Relaxed structures: Zr2CoNiSi4

Biaxial strain was applied to Zr2CoNiSi4 in the (001) plane. Positive strain is tensile. Indices refer to the conventional cell of the ordered crystal (Pm). The atoms and the rest of the lattice relaxed, so that the only stress is the imposed one.

Zr2CoNiSi4 (Pm), -0.75% biaxial strain in the (001) plane, relaxed in PBEsol (VASP):
{"group": "Pm", "cell": {"a": 5.148, "b": 3.664, "c": 6.145, "beta": 92.32}, "sites": [["Co", "1b", 0.1704, 0.5, 0.9829], ["Ni", "1a", 0.8198, 0, 0.0098], ["Si", "1a", 0.1905, 0, 0.7726], ["Si", "1a", 0.401, 0, 0.1513], ["Si", "1b", 0.5872, 0.5, 0.8508], ["Si", "1b", 0.8235, 0.5, 0.2299], ["Zr", "1a", 0.7376, 0, 0.5356], ["Zr", "1b", 0.27, 0.5, 0.4672]]}

Zr2CoNiSi4 (Pm), +0.75% biaxial strain in the (001) plane, relaxed in PBEsol (VASP):
{"group": "Pm", "cell": {"a": 5.226, "b": 3.719, "c": 6.072, "beta": 92.06}, "sites": [["Co", "1b", 0.173, 0.5, 0.9831], ["Ni", "1a", 0.8184, 0, 0.0105], ["Si", "1a", 0.1844, 0, 0.7722], ["Si", "1a", 0.4023, 0, 0.1494], ["Si", "1b", 0.586, 0.5, 0.8526], ["Si", "1b", 0.8287, 0.5, 0.2301], ["Zr", "1a", 0.736, 0, 0.5348], ["Zr", "1b", 0.2712, 0.5, 0.4673]]}

Zr2CoNiSi4 (Pm), +1.5% biaxial strain in the (001) plane, relaxed in PBEsol (VASP):
{"group": "Pm", "cell": {"a": 5.265, "b": 3.747, "c": 6.037, "beta": 91.91}, "sites": [["Co", "1b", 0.1744, 0.5, 0.9832], ["Ni", "1a", 0.8176, 0, 0.0108], ["Si", "1a", 0.1815, 0, 0.7721], ["Si", "1a", 0.4028, 0, 0.1484], ["Si", "1b", 0.5856, 0.5, 0.8535], ["Si", "1b", 0.8312, 0.5, 0.2302], ["Zr", "1a", 0.7351, 0, 0.5345], ["Zr", "1b", 0.2719, 0.5, 0.4674]]}

Zr2CoNiSi4 (Pm), +1.5% biaxial strain in the (001) plane, other dimensions held, relaxed in PBEsol (VASP):
{"group": "Pm", "cell": {"a": 5.265, "b": 3.747, "c": 6.108, "beta": 92.23}, "sites": [["Co", "1b", 0.1743, 0.5, 0.9833], ["Ni", "1a", 0.8173, 0, 0.0103], ["Si", "1a", 0.1818, 0, 0.7732], ["Si", "1a", 0.4027, 0, 0.1491], ["Si", "1b", 0.5856, 0.5, 0.8528], ["Si", "1b", 0.8314, 0.5, 0.2292], ["Zr", "1a", 0.7354, 0, 0.5339], ["Zr", "1b", 0.2715, 0.5, 0.4683]]}
